Relaxed structures: MgCdZn2S4

The amount of P in MgCdZn2S4 was varied, by putting it in place of one S atom (next to 3 Cd and 1 Zn) in cells of 32 and 8 atoms. In each cell the atoms and the lattice relaxed.

MgCdZn2S4 (P3m1), relaxed in LDA+U (Quantum ESPRESSO):
{"group": "P3m1", "cell": {"a": 3.877, "c": 12.771}, "sites": [["Cd", "1b", "1/3", "2/3", 0.2465], ["Mg", "1a", 0, 0, 0.7499], ["S", "1a", 0, 0, 0.5601], ["S", "1b", "1/3", "2/3", 0.0521], ["S", "1c", "2/3", "1/3", 0.3247], ["S", "1c", "2/3", "1/3", 0.8159], ["Zn", "1c", "2/3", "1/3", 0.5044], ["Zn", "1c", "2/3", "1/3", 0.9963]]}

P substituting for S (next to 3 Cd and 1 Zn) in MgCdZn2S4 (P3m1), 6.25% P, relaxed in r2SCAN (VASP):
{"group": "P3m1", "cell": {"a": 7.84, "c": 13.05}, "sites": [["Cd", "1b", "1/3", "2/3", 0.2472], ["Cd", "3d", 0.3258, 0.1629, 0.244], ["Mg", "1c", "2/3", "1/3", 0.7497], ["Mg", "3d", 0.167, 0.334, 0.7506], ["P", "1a", 0, 0, 0.3297], ["S", "1a", 0, 0, 0.8152], ["S", "1b", "1/3", "2/3", 0.052], ["S", "1c", "2/3", "1/3", 0.5614], ["S", "3d", 0.1677, 0.3354, 0.5631], ["S", "3d", 0.3343, 0.1672, 0.0497], ["S", "3d", 0.5001, 0.0003, 0.8156], ["S", "3d", 0.5014, 0.0028, 0.3258], ["Zn", "1a", 0, 0, 0.5057], ["Zn", "1a", 0, 0, 0.9941], ["Zn", "3d", 0.0004, 0.5002, 0.9942], ["Zn", "3d", 0.0007, 0.5004, 0.5053]]}

P substituting for S (next to 3 Cd and 1 Zn) in MgCdZn2S4 (P3m1), 6.25% P, relaxed in PBEsol (VASP):
{"group": "P3m1", "cell": {"a": 7.797, "c": 12.986}, "sites": [["Cd", "1b", "1/3", "2/3", 0.2476], ["Cd", "3d", 0.3255, 0.1628, 0.2439], ["Mg", "1c", "2/3", "1/3", 0.7493], ["Mg", "3d", 0.1671, 0.3342, 0.7502], ["P", "1a", 0, 0, 0.3295], ["S", "1a", 0, 0, 0.8162], ["S", "1b", "1/3", "2/3", 0.0529], ["S", "1c", "2/3", "1/3", 0.56], ["S", "3d", 0.1677, 0.3355, 0.5618], ["S", "3d", 0.3343, 0.1671, 0.0504], ["S", "3d", 0.5002, 0.0003, 0.8168], ["S", "3d", 0.5015, 0.003, 0.325], ["Zn", "1a", 0, 0, 0.5058], ["Zn", "1a", 0, 0, 0.9951], ["Zn", "3d", 0.0006, 0.5003, 0.5044], ["Zn", "3d", 0.0006, 0.5003, 0.9953]]}

P substituting for S (next to 3 Cd and 1 Zn) in MgCdZn2S4 (P3m1), 25% P, relaxed in r2SCAN (VASP):
8
Lattice="1.9343 -3.3503 0 -3.8685 0 0 0 0 -13.3215" pbc="T T T"
Zn -1.934 -1.117 -13.206
S -1.934 -1.117 -10.883
Mg 0 -2.234 -9.994
S 0 -2.234 -7.552
Zn -1.934 -1.117 -6.744
P -1.934 -1.117 -4.396
Cd 0 0 -3.188
S 0 0 -0.653

P substituting for S (next to 3 Cd and 1 Zn) in MgCdZn2S4 (P3m1), 25% P, relaxed in PBEsol (VASP):
8
Lattice="1.9219 -3.3288 0 -3.8438 0 0 0 0 -13.2717" pbc="T T T"
Zn -1.922 -1.11 -13.172
S -1.922 -1.11 -10.862
Mg 0 -2.219 -9.95
S 0 -2.219 -7.507
Zn -1.922 -1.11 -6.709
P -1.922 -1.11 -4.372
Cd 0 0 -3.172
S 0 0 -0.661

P substituting for S (next to 3 Cd and 1 Zn) in MgCdZn2S4 (P3m1), 25% P, relaxed in LDA+U (Quantum ESPRESSO):
8
Lattice="1.9042 -3.2981 0 -3.8083 0 0 0 0 -13.1479" pbc="T T T"
Zn -1.904 -1.099 -13.052
S -1.904 -1.099 -10.757
Mg 0 -2.199 -9.856
S 0 -2.199 -7.44
Zn -1.904 -1.099 -6.647
P -1.904 -1.099 -4.319
Cd 0 0 -3.143
S 0 0 -0.665
